Relaxed structures from a DFT study of Au on Ti's site in TiO2 (P42/mnm)

They can include metastable forms and reference structures, such as a clean host or a free molecule. Learned potentials proposed many of the starting structures, and made any amorphous part.

A periodic cell (AuO52Ti25, charge -1), relaxed in r2SCAN:
78
Lattice="9.1927 0 -2.9531 0 4.5963 -8.8593 4.5963 9.1927 0" pbc="T T T"
Ti 6.889 6.896 -10.356
O 8.277 5.499 -10.275
O 10.088 8.301 -10.337
O 8.276 10.091 -10.333
Ti 11.492 11.476 -10.32
O 10.071 12.883 -10.323
Ti 4.603 4.639 -8.864
O 1.403 6.009 -8.858
O 5.986 6 -8.86
O 10.577 6.007 -8.856
O 3.185 7.793 -8.86
O 7.799 7.788 -8.867
Ti 4.58 9.159 -8.862
Ti 9.18 9.174 -8.857
O 5.974 10.61 -8.852
O 10.565 10.597 -8.87
O 7.762 12.403 -8.852
O 12.358 12.409 -8.863
Ti 9.222 4.548 -8.843
O 12.872 10.114 -7.458
O 5.471 3.717 -7.415
O 3.675 5.496 -7.373
O 8.305 5.527 -7.362
Ti 2.287 6.905 -7.353
Ti 6.934 6.873 -7.372
Ti 11.477 6.903 -7.382
O 5.489 8.284 -7.414
O 10.094 8.296 -7.374
O 8.283 10.049 -7.392
O 3.701 10.098 -7.384
Ti 6.917 11.463 -7.392
Ti 11.469 11.503 -7.385
O 1.054 3.525 -6.982
O 7.711 3.304 -5.962
O 10.47 10.663 -5.957
O 3.296 3.133 -5.854
Ti 4.572 4.573 -5.915
Ti 9.147 4.586 -5.89
O 5.995 5.99 -5.912
O 10.576 6.002 -5.902
O 3.191 7.791 -5.907
O 7.773 7.803 -5.898
Ti 4.636 9.195 -5.921
Ti 9.191 9.226 -5.897
O 6.062 10.486 -5.847
O 12.708 10.261 -4.825
Ti 11.482 6.888 -4.455
Ti 2.305 2.291 -4.429
Ti 6.849 2.327 -4.422
O 0.9 3.68 -4.353
O 5.484 3.745 -4.418
O 10.07 3.695 -4.424
O 3.673 5.499 -4.437
O 8.279 5.509 -4.397
Ti 6.844 6.912 -4.437
O 5.465 8.264 -4.446
O 10.094 8.297 -4.44
O 8.3 10.077 -4.392
Au 9.185 0.006 -2.953
O 6.007 1.389 -2.958
O 7.795 3.183 -2.96
Ti 4.583 4.626 -2.96
Ti 9.183 4.629 -2.951
O 10.586 5.999 -2.951
O 3.191 7.784 -2.956
O 7.785 7.793 -2.95
O 12.364 7.788 -2.951
Ti 4.542 9.245 -2.978
O 1.41 1.384 -2.947
O 3.204 3.197 -2.941
O 5.971 6.005 -2.942
Ti 9.174 9.145 -2.946
O 3.697 0.908 -1.487
Ti 2.287 2.303 -1.496
O 5.493 3.703 -1.479
O 3.681 5.493 -1.473
Ti 6.871 6.904 -1.453
O 5.487 8.294 -1.536

A periodic cell (AuO52Ti25, charge -1, atomic moments summing to 1.9 μB), relaxed in r2SCAN:
78
Lattice="9.1927 0 -2.9531 0 4.5963 -8.8593 4.5963 9.1927 0" pbc="T T T"
Ti 6.88 6.902 -10.335
O 10.081 8.289 -10.325
O 8.285 10.075 -10.339
Ti 11.475 11.477 -10.325
O 10.075 12.891 -10.32
O 8.216 5.56 -10.157
Ti 4.604 4.63 -8.858
O 10.589 6.002 -8.855
O 1.465 6.062 -8.859
O 3.209 7.821 -8.859
Ti 4.583 9.177 -8.863
Ti 9.184 9.181 -8.854
O 5.985 10.617 -8.858
O 7.767 12.397 -8.861
O 12.366 12.387 -8.856
Ti 9.183 4.593 -8.836
O 5.943 6.023 -8.836
O 7.764 7.825 -8.838
O 10.561 10.587 -8.849
O 5.476 3.705 -7.392
O 3.682 5.497 -7.369
O 8.279 5.509 -7.358
Ti 2.298 6.91 -7.366
Ti 6.911 6.898 -7.368
Ti 11.477 6.9 -7.382
O 5.489 8.31 -7.389
O 10.081 8.29 -7.377
O 3.688 10.1 -7.378
O 8.281 10.083 -7.378
O 12.874 10.103 -7.411
Ti 6.904 11.489 -7.396
Ti 11.479 11.491 -7.38
O 0.951 3.63 -7.206
O 3.226 3.182 -5.885
O 7.758 3.228 -5.931
Ti 4.576 4.58 -5.909
Ti 9.17 4.58 -5.894
O 5.984 5.996 -5.908
O 10.573 5.99 -5.915
O 3.196 7.803 -5.894
O 7.784 7.797 -5.904
Ti 4.605 9.208 -5.917
Ti 9.187 9.217 -5.9
O 6.01 10.566 -5.879
O 10.542 10.611 -5.926
O 12.817 10.163 -4.606
O 5.489 8.285 -4.452
Ti 2.292 2.301 -4.432
Ti 6.864 2.302 -4.415
O 0.895 3.69 -4.399
O 5.487 3.71 -4.433
O 10.082 3.692 -4.434
O 3.686 5.503 -4.431
O 8.28 5.483 -4.422
Ti 6.863 6.891 -4.444
Ti 11.472 6.883 -4.444
O 10.086 8.296 -4.442
O 8.292 10.088 -4.416
Au 9.18 0.004 -2.957
O 1.404 1.405 -2.955
O 3.207 3.205 -2.96
O 7.785 3.177 -2.952
Ti 4.582 4.615 -2.96
Ti 9.187 4.611 -2.952
O 6.005 5.967 -2.974
O 10.561 5.972 -2.952
O 12.303 7.731 -2.95
O 3.179 7.79 -2.956
O 7.826 7.77 -2.976
Ti 4.582 9.201 -2.976
Ti 9.17 9.156 -2.952
O 6.002 1.394 -2.95
O 5.553 8.233 -1.653
O 3.694 0.901 -1.49
Ti 2.299 2.307 -1.487
O 5.486 3.717 -1.473
O 3.688 5.504 -1.485
Ti 6.886 6.892 -1.479

A periodic cell (AuO52Ti25, charge +1), relaxed in r2SCAN:
78
Lattice="9.1927 0 -2.9531 0 4.5963 -8.8593 4.5963 9.1927 0" pbc="T T T"
O 8.283 5.507 -10.276
Ti 6.881 6.93 -10.339
O 10.107 8.305 -10.321
O 8.305 10.095 -10.328
Ti 11.474 11.498 -10.276
O 10.084 12.889 -10.323
Au 0.005 4.601 -8.852
Ti 4.616 4.63 -8.854
O 1.406 6 -8.859
O 6.002 5.997 -8.851
O 10.595 6.002 -8.85
O 3.188 7.78 -8.856
O 7.806 7.796 -8.851
Ti 4.57 9.199 -8.877
O 5.988 10.598 -8.856
O 7.787 12.402 -8.854
Ti 9.194 4.607 -8.763
Ti 9.186 9.161 -8.832
O 10.593 10.597 -8.843
O 12.388 12.393 -8.838
O 5.497 3.697 -7.374
O 3.709 5.505 -7.371
O 8.295 5.505 -7.357
Ti 6.886 6.901 -7.363
O 5.498 8.299 -7.388
O 10.099 8.298 -7.373
O 3.691 10.089 -7.38
O 8.296 10.093 -7.375
O 12.892 10.095 -7.387
Ti 6.922 11.482 -7.404
Ti 11.483 11.498 -7.356
O 0.903 3.684 -7.322
Ti 2.327 6.905 -7.341
Ti 4.614 9.218 -5.95
O 3.201 3.205 -5.907
O 7.808 3.196 -5.894
Ti 4.591 4.587 -5.907
O 6.001 5.999 -5.898
O 10.592 6.001 -5.898
O 3.205 7.797 -5.898
O 7.797 7.799 -5.9
Ti 9.207 9.21 -5.888
O 5.992 10.601 -5.903
O 10.597 10.592 -5.889
Ti 9.178 4.577 -5.847
Ti 11.478 6.901 -4.458
O 12.893 10.109 -4.473
Ti 2.31 2.297 -4.438
Ti 6.881 2.317 -4.389
O 0.907 3.703 -4.408
O 5.504 3.704 -4.423
O 10.109 3.711 -4.416
O 3.699 5.5 -4.426
O 8.299 5.499 -4.408
Ti 2.301 6.896 -4.419
Ti 6.91 6.894 -4.433
O 5.504 8.294 -4.439
O 10.089 8.292 -4.424
O 8.302 10.1 -4.422
O 1.411 1.405 -2.958
O 3.207 3.201 -2.956
Ti 4.611 4.632 -2.963
Ti 4.611 9.196 -3.034
O 6.011 1.398 -2.942
O 7.81 3.198 -2.94
Ti 9.244 4.616 -2.918
O 5.993 6.004 -2.946
O 10.611 6.019 -2.941
O 3.202 7.794 -2.949
O 7.795 7.802 -2.945
O 12.395 7.799 -2.943
Ti 9.184 9.173 -2.943
O 3.715 0.91 -1.474
Ti 2.326 2.308 -1.513
O 5.494 3.705 -1.469
O 3.691 5.491 -1.476
Ti 6.923 6.872 -1.458
O 5.511 8.288 -1.52

A periodic cell (AuO52Ti25, charge -3), relaxed in r2SCAN:
78
Lattice="9.1927 0 -2.9531 0 4.5963 -8.8593 4.5963 9.1927 0" pbc="T T T"
Au 9.197 4.602 -11.798
Ti 6.893 6.89 -10.337
O 10.086 8.278 -10.312
O 8.301 10.069 -10.337
Ti 11.492 11.481 -10.344
O 10.098 12.904 -10.303
O 8.167 5.622 -10.024
Ti 9.205 4.6 -8.871
O 1.52 6.086 -8.852
Ti 9.191 9.177 -8.85
O 7.786 12.402 -8.85
Ti 4.614 4.645 -8.848
O 10.602 6.006 -8.838
O 5.907 6.054 -8.803
O 3.236 7.856 -8.847
O 7.755 7.87 -8.808
Ti 4.626 9.187 -8.839
O 6.003 10.627 -8.849
O 10.563 10.59 -8.841
O 12.377 12.396 -8.847
O 5.489 3.717 -7.397
Ti 2.305 6.912 -7.384
Ti 6.938 6.896 -7.366
Ti 11.493 6.898 -7.374
O 5.502 8.319 -7.377
O 10.098 8.291 -7.37
O 3.712 10.121 -7.367
O 8.302 10.08 -7.367
O 12.887 10.113 -7.422
Ti 6.916 11.497 -7.369
Ti 11.497 11.493 -7.398
O 3.683 5.492 -7.35
O 8.293 5.525 -7.336
O 1.03 3.578 -7.072
O 3.284 3.16 -5.85
O 7.745 3.27 -5.95
Ti 4.594 4.566 -5.899
Ti 9.187 4.585 -5.91
O 6.001 5.998 -5.901
O 10.582 5.986 -5.918
O 3.217 7.813 -5.877
O 7.798 7.801 -5.895
Ti 4.606 9.204 -5.892
Ti 9.205 9.228 -5.896
O 10.517 10.639 -5.942
O 6.056 10.527 -5.843
O 12.772 10.217 -4.719
O 5.504 8.275 -4.458
Ti 2.294 2.3 -4.409
Ti 6.891 2.297 -4.435
O 0.914 3.684 -4.373
O 5.5 3.722 -4.428
O 10.087 3.68 -4.429
O 3.702 5.508 -4.426
O 8.296 5.481 -4.42
Ti 6.863 6.897 -4.433
Ti 11.495 6.886 -4.416
O 10.116 8.306 -4.445
O 8.313 10.08 -4.397
O 3.24 3.211 -2.954
Ti 9.172 4.618 -2.954
O 6.044 5.932 -2.987
O 7.892 7.746 -2.991
O 3.196 7.79 -2.957
O 1.421 1.402 -2.948
O 6.014 1.398 -2.945
O 7.798 3.174 -2.946
Ti 4.601 4.613 -2.948
O 10.562 5.941 -2.949
O 12.281 7.714 -2.947
Ti 4.595 9.199 -2.931
Ti 9.185 9.159 -2.947
O 5.63 8.183 -1.766
O 3.702 0.895 -1.49
Ti 2.305 2.325 -1.46
O 5.499 3.733 -1.457
O 3.712 5.52 -1.483
Ti 6.9 6.915 -1.471

A periodic cell (AuO52Ti25, charge -2, atomic moments summing to 1 μB), relaxed in r2SCAN:
78
Lattice="9.1927 0 -2.9531 0 4.5963 -8.8593 4.5963 9.1927 0" pbc="T T T"
Ti 6.901 6.88 -10.342
O 10.081 8.289 -10.329
O 8.277 10.076 -10.338
Ti 11.491 11.476 -10.337
O 10.076 12.889 -10.32
O 8.231 5.549 -10.172
Ti 4.601 4.632 -8.861
Ti 9.209 4.573 -8.859
O 10.587 6.009 -8.854
O 1.467 6.061 -8.857
O 3.21 7.828 -8.858
Ti 4.599 9.168 -8.861
Ti 9.183 9.184 -8.858
O 5.98 10.62 -8.854
O 10.555 10.59 -8.859
O 7.766 12.4 -8.855
O 12.36 12.4 -8.862
O 5.948 6.02 -8.84
O 7.772 7.817 -8.846
O 5.47 3.717 -7.409
O 3.675 5.494 -7.368
O 8.295 5.525 -7.364
Ti 2.292 6.911 -7.372
Ti 6.928 6.885 -7.37
Ti 11.477 6.901 -7.381
O 5.492 8.299 -7.4
O 10.088 8.292 -7.376
O 3.701 10.106 -7.377
O 8.28 10.057 -7.385
O 12.871 10.111 -7.447
Ti 6.909 11.481 -7.387
Ti 11.479 11.492 -7.391
O 1.043 3.544 -7.016
O 7.714 3.294 -5.965
O 10.478 10.654 -5.958
O 3.289 3.138 -5.853
Ti 4.572 4.57 -5.911
Ti 9.155 4.585 -5.901
O 5.99 5.993 -5.911
O 10.57 5.994 -5.913
O 3.197 7.799 -5.897
O 7.777 7.799 -5.9
Ti 4.622 9.201 -5.911
Ti 9.19 9.227 -5.9
O 6.056 10.498 -5.845
O 12.725 10.247 -4.795
Ti 2.293 2.3 -4.42
Ti 6.858 2.312 -4.426
O 0.899 3.681 -4.365
O 5.488 3.737 -4.425
O 10.069 3.687 -4.434
O 3.68 5.501 -4.432
O 8.277 5.494 -4.411
Ti 6.846 6.903 -4.442
Ti 11.477 6.881 -4.438
O 5.474 8.267 -4.447
O 10.094 8.299 -4.445
O 8.298 10.076 -4.398
Au 9.182 0.003 -2.951
O 6.004 1.392 -2.955
O 3.214 3.203 -2.951
O 7.789 3.173 -2.958
Ti 4.582 4.613 -2.956
Ti 9.17 4.623 -2.953
O 5.997 5.976 -2.965
O 10.56 5.965 -2.952
O 12.3 7.733 -2.953
O 3.181 7.783 -2.956
O 7.821 7.772 -2.971
Ti 4.556 9.221 -2.955
Ti 9.173 9.154 -2.95
O 1.409 1.391 -2.948
O 5.537 8.245 -1.638
O 3.694 0.902 -1.49
Ti 2.285 2.308 -1.475
O 5.493 3.716 -1.473
O 3.688 5.506 -1.481
Ti 6.864 6.916 -1.469

A periodic cell (AuO52Ti25, atomic moments summing to 0.9 μB), relaxed in r2SCAN:
78
Lattice="9.1927 0 -2.9531 0 4.5963 -8.8593 4.5963 9.1927 0" pbc="T T T"
O 8.273 5.51 -10.268
Ti 6.87 6.912 -10.342
O 10.097 8.294 -10.326
O 8.286 10.076 -10.332
Ti 11.464 11.47 -10.325
O 10.076 12.878 -10.325
Au 0.004 4.597 -8.857
Ti 4.609 4.608 -8.861
O 5.99 5.997 -8.855
O 10.602 6.001 -8.861
O 1.497 6.079 -8.862
O 3.23 7.826 -8.86
O 7.797 7.788 -8.855
Ti 4.596 9.2 -8.863
Ti 9.204 9.171 -8.852
O 5.993 10.614 -8.861
O 7.786 12.401 -8.861
O 12.376 12.38 -8.857
Ti 9.198 4.597 -8.817
O 10.575 10.577 -8.836
O 5.495 3.698 -7.385
O 3.713 5.507 -7.375
O 8.287 5.491 -7.372
Ti 2.324 6.909 -7.373
Ti 6.906 6.9 -7.379
O 5.51 8.305 -7.389
O 10.09 8.286 -7.378
O 3.695 10.092 -7.377
O 8.288 10.082 -7.381
O 12.896 10.097 -7.393
Ti 6.932 11.474 -7.386
Ti 11.496 11.494 -7.384
O 0.914 3.673 -7.316
O 3.209 3.202 -5.908
O 7.791 3.192 -5.908
Ti 4.594 4.596 -5.916
Ti 9.188 4.59 -5.879
O 5.997 5.999 -5.905
O 10.58 5.982 -5.924
O 3.213 7.806 -5.889
O 7.797 7.789 -5.907
Ti 4.605 9.201 -5.932
Ti 9.204 9.194 -5.895
O 6.002 10.596 -5.904
O 10.584 10.586 -5.904
O 12.879 10.114 -4.495
Ti 2.3 2.294 -4.429
Ti 6.864 2.315 -4.426
O 0.897 3.692 -4.419
O 5.505 3.706 -4.431
O 10.098 3.697 -4.434
O 3.703 5.502 -4.434
O 8.283 5.483 -4.423
Ti 2.303 6.895 -4.428
Ti 6.889 6.89 -4.434
Ti 11.469 6.877 -4.439
O 5.506 8.297 -4.439
O 10.08 8.281 -4.436
O 8.298 10.09 -4.427
O 1.417 1.408 -2.955
O 6.008 1.387 -2.951
O 3.218 3.212 -2.975
O 7.8 3.174 -2.951
Ti 4.591 4.616 -2.959
O 5.996 6.001 -2.956
O 10.563 5.962 -2.951
O 12.296 7.709 -2.95
O 3.191 7.788 -2.951
O 7.802 7.791 -2.956
Ti 4.6 9.193 -2.994
Ti 9.197 4.586 -2.948
Ti 9.182 9.178 -2.95
O 3.717 0.911 -1.486
Ti 2.33 2.319 -1.485
O 5.507 3.713 -1.479
O 3.696 5.494 -1.486
Ti 6.921 6.871 -1.47
O 5.519 8.278 -1.544

A periodic cell (AuO52Ti25, charge -1), relaxed in r2SCAN:
78
Lattice="9.1927 0 -2.9531 0 4.5963 -8.8593 4.5963 9.1927 0" pbc="T T T"
Ti 6.899 6.917 -10.352
Ti 11.482 11.459 -10.357
O 8.291 5.529 -10.274
O 10.117 8.298 -10.33
O 8.298 10.081 -10.339
O 10.09 12.884 -10.336
Ti 4.655 4.63 -8.875
Ti 9.238 4.624 -8.861
O 6.008 6.019 -8.867
O 10.639 6.013 -8.875
O 1.614 6.169 -8.869
O 7.813 7.8 -8.866
O 3.295 7.895 -8.871
Ti 4.661 9.227 -8.875
Ti 9.246 9.19 -8.865
O 6.024 10.645 -8.871
O 7.816 12.424 -8.868
O 12.396 12.393 -8.877
O 10.583 10.577 -8.829
O 5.521 3.715 -7.396
O 3.751 5.529 -7.383
O 8.305 5.504 -7.393
Ti 2.367 6.949 -7.403
Ti 6.961 6.917 -7.383
O 5.547 8.331 -7.393
O 10.108 8.29 -7.387
O 3.733 10.113 -7.38
O 8.304 10.09 -7.39
O 12.927 10.12 -7.398
Ti 6.962 11.499 -7.386
Ti 11.549 11.521 -7.417
O 0.945 3.681 -7.323
O 10.592 5.981 -5.958
O 3.241 3.22 -5.916
O 7.807 3.207 -5.925
Ti 4.614 4.605 -5.93
Ti 9.218 4.603 -5.904
O 6.021 6.018 -5.916
O 3.253 7.839 -5.877
O 7.823 7.8 -5.917
Ti 4.63 9.21 -5.93
Ti 9.232 9.218 -5.908
O 6.038 10.612 -5.91
O 10.603 10.598 -5.922
O 10.112 3.705 -4.459
O 10.091 8.287 -4.453
O 12.898 10.134 -4.515
Ti 2.298 2.301 -4.418
Ti 6.878 2.318 -4.446
O 0.916 3.698 -4.438
O 5.54 3.723 -4.447
O 3.736 5.526 -4.449
O 8.298 5.485 -4.441
Ti 2.326 6.911 -4.441
Ti 6.882 6.899 -4.445
Ti 11.476 6.872 -4.433
O 5.54 8.315 -4.443
O 8.321 10.103 -4.442
O 1.449 1.426 -2.96
O 6.025 1.394 -2.968
O 3.258 3.243 -3.006
O 7.818 3.171 -2.967
Ti 4.604 4.63 -2.974
Ti 9.19 4.59 -2.962
O 10.552 5.92 -2.964
O 6.027 6.016 -2.968
O 12.222 7.652 -2.964
O 3.206 7.8 -2.96
O 7.833 7.8 -2.969
Ti 4.609 9.202 -2.973
Ti 9.195 9.186 -2.961
O 5.551 8.288 -1.562
O 3.75 0.931 -1.501
Ti 2.369 2.355 -1.474
O 5.545 3.736 -1.498
O 3.729 5.517 -1.505
Ti 6.949 6.905 -1.479
Au 0.023 0.014 -0.012

A periodic cell (AuO52Ti25, charge -2, atomic moments summing to 0.9 μB), relaxed in r2SCAN:
78
Lattice="9.1927 0 -2.9531 0 4.5963 -8.8593 4.5963 9.1927 0" pbc="T T T"
Ti 11.468 11.457 -10.352
Ti 6.891 6.883 -10.341
O 10.086 8.279 -10.319
O 8.285 10.063 -10.338
O 10.079 12.883 -10.317
O 8.213 5.564 -10.144
Au 0.002 4.596 -8.858
Ti 4.607 4.618 -8.857
Ti 9.202 4.602 -8.856
O 10.606 6.002 -8.855
O 1.556 6.12 -8.858
O 3.253 7.869 -8.854
Ti 4.619 9.203 -8.86
Ti 9.189 9.183 -8.854
O 5.998 10.627 -8.856
O 7.787 12.405 -8.857
O 12.369 12.382 -8.861
O 5.945 6.025 -8.834
O 7.769 7.821 -8.836
O 10.557 10.57 -8.833
O 5.491 3.706 -7.395
O 3.704 5.502 -7.365
O 8.282 5.5 -7.361
Ti 2.323 6.918 -7.388
Ti 6.914 6.899 -7.378
O 5.511 8.316 -7.383
O 10.087 8.282 -7.378
O 3.706 10.106 -7.37
O 8.287 10.076 -7.375
O 12.895 10.107 -7.407
Ti 6.911 11.501 -7.369
Ti 11.504 11.495 -7.406
O 0.966 3.627 -7.203
O 3.244 3.182 -5.884
O 7.761 3.222 -5.934
Ti 4.595 4.582 -5.906
Ti 9.188 4.588 -5.904
O 5.995 5.999 -5.907
O 10.572 5.972 -5.936
O 3.221 7.816 -5.876
O 7.799 7.789 -5.905
Ti 4.605 9.202 -5.908
Ti 9.204 9.207 -5.906
O 6.032 10.567 -5.878
O 10.55 10.607 -5.928
O 12.827 10.161 -4.608
O 5.511 8.288 -4.45
Ti 2.293 2.294 -4.407
Ti 6.884 2.287 -4.443
O 0.898 3.682 -4.405
O 5.506 3.712 -4.436
O 10.087 3.683 -4.442
O 3.706 5.506 -4.435
O 8.282 5.472 -4.428
Ti 2.303 6.895 -4.428
Ti 6.881 6.891 -4.435
Ti 11.471 6.869 -4.423
O 10.089 8.286 -4.446
O 8.302 10.082 -4.417
O 1.424 1.406 -2.95
O 6.006 1.383 -2.954
O 3.236 3.218 -2.979
O 7.795 3.161 -2.955
Ti 4.604 4.605 -2.957
Ti 9.175 4.583 -2.951
O 10.54 5.92 -2.958
O 6.024 5.967 -2.975
O 12.236 7.669 -2.953
O 3.188 7.787 -2.957
O 7.848 7.763 -2.977
Ti 4.597 9.187 -2.954
Ti 9.185 9.169 -2.954
O 5.579 8.223 -1.667
O 3.714 0.906 -1.495
Ti 2.326 2.332 -1.459
O 5.507 3.726 -1.474
O 3.707 5.51 -1.493
Ti 6.901 6.901 -1.471

A periodic cell (AuO128Ti63, charge -1), relaxed in r2SCAN:
192
Lattice="-9.1927 -9.1927 0 9.1927 -9.1927 0 0 -9.1927 11.8124" pbc="T T T"
O -3.199 -12.393 0
O -6.011 -10.583 0.014
O -1.398 -10.593 0.001
Ti -4.595 -9.184 0.005
Ti 0.001 -9.194 0
O -7.776 -7.778 0
O -3.203 -7.793 0.002
O 1.4 -7.795 0
O -5.998 -5.999 0.001
O -1.399 -5.99 0.002
O 3.2 -5.995 0
Ti -4.596 -4.598 0
Ti -0.008 -4.597 0.004
Ti 4.597 -4.597 0
O -3.193 -3.196 0
O 1.39 -3.182 0.014
O -1.415 -1.417 0.001
Au 0.001 -0.001 0.001
O -0.894 -17.492 1.546
Ti -2.286 -16.099 1.464
Ti 2.304 -16.089 1.496
O -3.679 -14.707 1.47
O 0.904 -14.688 1.476
O -5.463 -12.925 1.492
O -0.903 -12.901 1.472
O 3.696 -12.889 1.473
Ti -6.86 -11.523 1.489
Ti -2.295 -11.497 1.476
Ti 2.298 -11.492 1.473
Ti 6.898 -11.502 1.491
O -3.687 -10.094 1.468
O 0.901 -10.094 1.47
O 5.494 -10.097 1.476
O -5.502 -8.31 1.494
O -0.901 -8.292 1.471
O 3.708 -8.29 1.471
Ti -2.298 -6.893 1.492
Ti 2.306 -6.9 1.476
O -3.698 -5.495 1.475
O 0.902 -5.506 1.466
O -0.882 -3.691 1.494
O -8.125 -10.263 1.87
O 1.395 -12.391 2.947
O -1.394 -10.597 2.947
O 3.198 -10.589 2.947
Ti -0.003 -9.19 2.949
O -3.201 -7.792 2.949
O 1.404 -7.799 2.946
O -1.4 -5.992 2.949
Ti 0.048 -18.44 2.98
O -3.186 -16.999 2.954
O 1.399 -16.977 2.964
O -1.388 -15.2 2.953
O 3.201 -15.188 2.958
Ti -4.572 -13.815 2.962
Ti 0.001 -13.797 2.954
Ti 4.596 -13.789 2.954
O -7.717 -12.504 3.017
O -3.191 -12.398 2.955
O 5.994 -12.395 2.958
O -5.882 -10.667 3.016
O 7.782 -10.592 2.965
Ti -4.6 -9.227 2.96
Ti 4.607 -9.197 2.952
O 3.205 -6.003 2.955
Ti 0.041 -4.595 2.959
O 3.687 -17.5 4.428
Ti -2.27 -16.116 4.431
Ti 2.299 -16.096 4.438
O -3.675 -14.711 4.438
O 0.903 -14.687 4.43
O 5.486 -14.679 4.426
O -5.463 -12.922 4.45
O -0.899 -12.896 4.427
O 3.687 -12.88 4.418
O 8.308 -12.88 4.427
Ti -6.868 -11.515 4.446
Ti -2.295 -11.493 4.428
Ti 2.295 -11.488 4.425
Ti 6.902 -11.495 4.438
O -3.663 -10.08 4.446
O 0.9 -10.092 4.407
O 5.493 -10.097 4.431
O -0.904 -8.288 4.412
O 3.702 -8.294 4.427
Ti -2.304 -6.889 4.421
Ti 2.302 -6.901 4.428
O 0.886 -5.531 4.446
O 0.926 -19.312 4.511
O -0.889 -17.495 4.47
O -1.408 -19.778 5.912
Ti 0 -18.387 5.919
O -3.192 -16.995 5.913
O 1.391 -16.978 5.913
O 5.968 -16.966 5.889
O -5.989 -15.194 5.906
O -1.39 -15.194 5.913
O 3.192 -15.184 5.907
O 7.771 -15.16 5.89
Ti -4.58 -13.805 5.907
Ti 0.001 -13.79 5.906
Ti 4.582 -13.776 5.906
O -7.77 -12.42 5.923
O -3.19 -12.397 5.906
O 1.392 -12.387 5.899
O 5.991 -12.387 5.907
O -5.966 -10.615 5.924
O -1.39 -10.603 5.9
O 3.194 -10.585 5.9
Ti -4.595 -9.194 5.906
Ti 0.002 -9.194 5.892
Ti 4.597 -9.194 5.906
O 1.41 -7.803 5.901
Ti 0.001 -4.596 5.907
O 0.891 -10.086 7.343
O -0.924 -8.269 7.302
O -0.885 -22.05 7.367
Ti -2.299 -20.681 7.385
Ti 2.305 -20.692 7.392
O -3.701 -19.287 7.386
O 0.906 -19.293 7.401
O -5.492 -17.484 7.383
O -0.898 -17.488 7.406
O 3.664 -17.5 7.367
Ti -6.9 -16.085 7.375
Ti -2.293 -16.093 7.388
Ti 2.296 -16.087 7.385
Ti 6.869 -16.063 7.366
O -8.306 -14.701 7.386
O -3.686 -14.701 7.395
O 0.901 -14.685 7.386
O 5.465 -14.659 7.363
O -5.484 -12.902 7.387
O -0.902 -12.893 7.382
O 3.676 -12.87 7.375
Ti -2.298 -11.484 7.375
Ti 2.272 -11.465 7.382
O -3.686 -10.08 7.385
O -7.781 -16.988 8.849
O 5.883 -16.914 8.796
O 7.72 -15.078 8.796
O -1.397 -10.604 8.848
Ti -0.048 -9.139 8.831
Ti -0.035 -22.988 8.854
O -3.203 -21.578 8.858
O 1.402 -21.589 8.864
O -1.402 -19.782 8.867
O 3.203 -19.788 8.864
Ti -4.603 -18.386 8.86
Ti 0.005 -18.391 8.863
Ti 4.6 -18.352 8.853
O -3.196 -16.992 8.867
O 1.395 -16.983 8.866
O -5.992 -15.186 8.856
O -1.394 -15.189 8.866
O 3.192 -15.183 8.859
Ti -4.594 -13.792 8.858
Ti -0.001 -13.783 8.859
Ti 4.573 -13.765 8.852
O -3.2 -12.393 8.855
O 1.389 -12.38 8.86
O 3.188 -10.582 8.859
O 8.126 -17.32 9.944
O 0.884 -23.889 10.32
O -0.9 -22.075 10.346
O 3.7 -22.086 10.337
Ti -2.303 -20.681 10.338
Ti 2.3 -20.687 10.321
O -3.706 -19.29 10.342
O 0.902 -19.288 10.342
O 5.504 -19.27 10.319
O -5.493 -17.483 10.337
O -0.899 -17.486 10.343
O 3.688 -17.486 10.345
Ti -6.893 -16.082 10.322
Ti -2.296 -16.089 10.34
Ti 2.296 -16.084 10.337
Ti 6.861 -16.059 10.323
O -3.694 -14.691 10.34
O 0.905 -14.679 10.341
O 5.464 -14.655 10.321
O -0.902 -12.893 10.337
O 3.68 -12.873 10.343
Ti -2.303 -11.491 10.317
Ti 2.285 -11.479 10.348
O 0.895 -10.087 10.267
O -1.388 -24.399 11.799
Ti 0.009 -22.984 11.809
O 1.401 -21.591 11.81
O 3.204 -19.788 11.81
Ti 4.598 -18.398 11.808
O 6.012 -16.997 11.799
